Relaxed structures: Mg3Y3Pt2Al

Films of Mg3Y3Pt2Al with (10-10) faces were cut to different thicknesses. Each has the bulk's composition, and bare surfaces. Indices refer to the conventional cell of the ordered crystal (P-62m). The in-plane lattice was held at the bulk's, and all atoms relaxed.

Mg3Y3Pt2Al (P-62m), relaxed in PBEsol:
{"group": "P-62m", "cell": {"a": 7.425, "c": 4.045}, "sites": [["Al", "1a", 0, 0, 0], ["Mg", "3g", 0, 0.7452, 0.5], ["Pt", "2d", "1/3", "2/3", 0.5], ["Y", "3f", 0, 0.4203, 0]]}

Mg3Y3Pt2Al (P-62m), relaxed in r2SCAN+SOC:
{"group": "P-62m", "cell": {"a": 7.476, "c": 4.077}, "sites": [["Al", "1a", 0, 0, 0], ["Mg", "3g", 0, 0.7465, 0.5], ["Pt", "2d", "1/3", "2/3", 0.5], ["Y", "3f", 0, 0.4211, 0]]}

The (10-10) surface of Mg3Y3Pt2Al (P-62m), 6.4 Å film, relaxed in r2SCAN:
9
Lattice="4.0805 0 0 0 7.4835 0 0 0 18.4058" pbc="T T F"
Y 0 1.895 6.686
Pt 2.04 0.073 7.267
Mg 2.04 4.811 7.415
Mg 2.04 1.938 9.203
Al 0 3.798 9.203
Y 0 6.897 9.203
Mg 2.04 4.811 10.991
Pt 2.04 0.073 11.139
Y 0 1.895 11.72

The (10-10) surface of Mg3Y3Pt2Al (P-62m), 6.4 Å film, relaxed in PBEsol:
9
Lattice="4.045 0 0 0 7.4253 0 0 0 18.4058" pbc="T T F"
Y 0 1.875 6.704
Pt 2.023 0.069 7.272
Mg 2.023 4.78 7.386
Mg 2.023 1.916 9.203
Al 0 3.771 9.203
Y 0 6.852 9.203
Mg 2.023 4.78 11.02
Pt 2.023 0.069 11.134
Y 0 1.875 11.702

The (10-10) surface of Mg3Y3Pt2Al (P-62m), 6.4 Å film, relaxed in r2SCAN+SOC:
9
Lattice="4.0766 0 0 0 7.4759 0 0 0 18.4058" pbc="T T F"
Y 0 1.88 6.676
Pt 2.038 0.077 7.271
Mg 2.038 4.816 7.408
Mg 2.038 1.936 9.203
Al 0 3.793 9.203
Y 0 6.89 9.203
Mg 2.038 4.816 10.998
Pt 2.038 0.077 11.134
Y 0 1.88 11.73

The (10-10) surface of Mg3Y3Pt2Al (P-62m), 12.9 Å film, relaxed in r2SCAN:
18
Lattice="4.0805 0 0 0 7.4835 0 0 0 24.8363" pbc="T T F"
Y 0 1.765 6.612
Mg 2.04 4.787 7.236
Pt 2.04 0.031 7.35
Al 0 3.785 9.002
Mg 2.04 1.919 9.229
Y 0 6.891 9.277
Mg 2.04 4.716 10.769
Pt 2.04 0.042 11.407
Y 0 2.255 11.865
Y 0 5.997 12.972
Pt 2.04 3.784 13.429
Mg 2.04 0.974 14.067
Y 0 3.149 15.56
Mg 2.04 5.661 15.607
Al 0 0.044 15.835
Pt 2.04 3.772 17.487
Mg 2.04 1.045 17.6
Y 0 5.507 18.224

The (10-10) surface of Mg3Y3Pt2Al (P-62m), 12.9 Å film, relaxed in PBEsol:
18
Lattice="4.045 0 0 0 7.4253 0 0 0 24.8363" pbc="T T F"
Y 0 1.744 6.661
Mg 2.023 4.752 7.228
Pt 2.023 0.022 7.383
Al 0 3.759 9.018
Mg 2.023 1.896 9.263
Y 0 6.839 9.304
Mg 2.023 4.689 10.791
Pt 2.023 0.045 11.414
Y 0 2.242 11.865
Y 0 5.955 12.971
Pt 2.023 3.758 13.422
Mg 2.023 0.976 14.046
Y 0 3.126 15.532
Mg 2.023 5.608 15.573
Al 0 0.047 15.819
Pt 2.023 3.735 17.453
Mg 2.023 1.039 17.609
Y 0 5.457 18.175

The (10-10) surface of Mg3Y3Pt2Al (P-62m), 12.9 Å film, relaxed in r2SCAN+SOC:
18
Lattice="4.0766 0 0 0 7.4759 0 0 0 24.8363" pbc="T T F"
Y 0 1.758 6.61
Mg 2.038 4.794 7.243
Pt 2.038 0.034 7.35
Al 0 3.779 9.01
Mg 2.038 1.914 9.231
Y 0 6.888 9.276
Mg 2.038 4.711 10.775
Pt 2.038 0.041 11.404
Y 0 2.246 11.867
Y 0 5.984 12.969
Pt 2.038 3.779 13.432
Mg 2.038 0.973 14.061
Y 0 3.15 15.56
Mg 2.038 5.652 15.605
Al 0 0.041 15.826
Pt 2.038 3.772 17.486
Mg 2.038 1.057 17.594
Y 0 5.496 18.227

The (10-10) surface of Mg3Y3Pt2Al (P-62m), 19.3 Å film, relaxed in r2SCAN:
27
Lattice="4.0805 0 0 0 7.4835 0 0 0 31.2668" pbc="T T F"
Y 0 1.71 6.596
Mg 2.04 4.753 7.215
Pt 2.04 7.474 7.346
Al 0 3.743 8.973
Mg 2.04 1.879 9.219
Y 0 6.844 9.254
Mg 2.04 4.679 10.747
Pt 2.04 0.007 11.375
Y 0 2.241 11.865
Y 0 5.967 12.921
Pt 2.04 3.814 13.467
Mg 2.04 1.029 13.998
Al 0 0.092 15.633
Y 0 3.232 15.633
Mg 2.04 5.677 15.633
Mg 2.04 1.029 17.269
Pt 2.04 3.814 17.8
Y 0 5.967 18.345
Y 0 2.241 19.402
Pt 2.04 0.007 19.892
Mg 2.04 4.679 20.519
Mg 2.04 1.879 22.048
Y 0 6.844 22.013
Al 0 3.743 22.294
Pt 2.04 7.474 23.92
Mg 2.04 4.753 24.052
Y 0 1.71 24.671

The (10-10) surface of Mg3Y3Pt2Al (P-62m), 19.3 Å film, relaxed in PBEsol:
27
Lattice="4.045 0 0 0 7.4253 0 0 0 31.2668" pbc="T T F"
Y 0 1.692 6.671
Mg 2.023 4.717 7.234
Pt 2.023 7.408 7.405
Al 0 3.716 9.014
Mg 2.023 1.855 9.28
Y 0 6.793 9.307
Mg 2.023 4.65 10.795
Pt 2.023 0.006 11.408
Y 0 2.226 11.891
Y 0 5.923 12.946
Pt 2.023 3.787 13.486
Mg 2.023 1.031 14
Al 0 0.092 15.633
Y 0 3.207 15.633
Mg 2.023 5.621 15.633
Mg 2.023 1.031 17.267
Pt 2.023 3.787 17.781
Y 0 5.923 18.321
Y 0 2.226 19.375
Pt 2.023 0.006 19.859
Mg 2.023 4.65 20.471
Mg 2.023 1.855 21.987
Y 0 6.793 21.96
Al 0 3.716 22.253
Pt 2.023 7.408 23.862
Mg 2.023 4.717 24.033
Y 0 1.692 24.596

The (10-10) surface of Mg3Y3Pt2Al (P-62m), 19.3 Å film, relaxed in r2SCAN+SOC:
27
Lattice="4.0766 0 0 0 7.4759 0 0 0 31.2668" pbc="T T F"
Y 0 1.711 6.599
Mg 2.038 4.764 7.232
Pt 2.038 0 7.347
Al 0 3.74 8.99
Mg 2.038 1.877 9.227
Y 0 6.846 9.259
Mg 2.038 4.676 10.758
Pt 2.038 0.004 11.375
Y 0 2.234 11.869
Y 0 5.952 12.924
Pt 2.038 3.806 13.472
Mg 2.038 1.025 13.994
Al 0 0.084 15.633
Y 0 3.224 15.633
Mg 2.038 5.659 15.633
Mg 2.038 1.025 17.272
Pt 2.038 3.806 17.795
Y 0 5.952 18.343
Y 0 2.234 19.398
Pt 2.038 0.004 19.892
Mg 2.038 4.676 20.509
Mg 2.038 1.877 22.04
Y 0 6.846 22.007
Al 0 3.74 22.277
Pt 2.038 0 23.919
Mg 2.038 4.764 24.034
Y 0 1.711 24.668
